Trigonal LaMgGeI from first principles

This crystal was built from LaZnGeI (R-3m) by replacing Zn by Mg.

The geometry is from r2SCAN+D3(BJ) (VASP, 500 eV cutoff) under symmetry constraints. Single-point runs followed with the hybrid HSE06+D3(BJ) (VASP). Values from rev-vdW-DF2 (VASP) follow a separate relaxation.

Computing times, on virtual CPUs of a shared AMD EPYC server
Method | k-points | One run
r2SCAN+D3(BJ) (VASP) | 9×9×9 | 8.4 min on 16 CPUs
rev-vdW-DF2 (VASP) | 9×9×9 | 3.1 min on 16 CPUs
HSE06+D3(BJ) (VASP) | 5×5×5 | 56 min on 16 CPUs
One run is the wall time to compute the 8-atom cell from scratch, at fixed geometry with those k-points, plus any analysis of its bands, orbitals and charges, which differs between methods.

Spin-orbit coupling is left out of the properties listed below, though the crystal holds I. The formation energy's elemental references include the I2 molecule.

Band gap (eV): r2SCAN+D3(BJ) gives 1.11, HSE06+D3(BJ) gives 1.29, rev-vdW-DF2 gives 0.87
Formation energy (eV/atom): r2SCAN+D3(BJ) gives −1.216, rev-vdW-DF2 gives −1.097
Volume per atom (Å³): r2SCAN+D3(BJ) gives 31.33, rev-vdW-DF2 gives 31.32

In r2SCAN+D3(BJ) the gap is indirect; the valence edge is mainly Ge p and La d; the conduction edge is mainly La d.

data_LaMgGeI
_symmetry_space_group_name_H-M 'R-3m'
_symmetry_Int_Tables_number 166
_cell_length_a 4.472
_cell_length_b 4.472
_cell_length_c 43.422
_cell_angle_alpha 90
_cell_angle_beta 90
_cell_angle_gamma 120
loop_
_atom_site_label
_atom_site_fract_x
_atom_site_fract_y
_atom_site_fract_z
Mg1 0 0 0.3122
Ge1 0 0 0.3759
I1 0 0 0.2061
La1 0 0 0.0793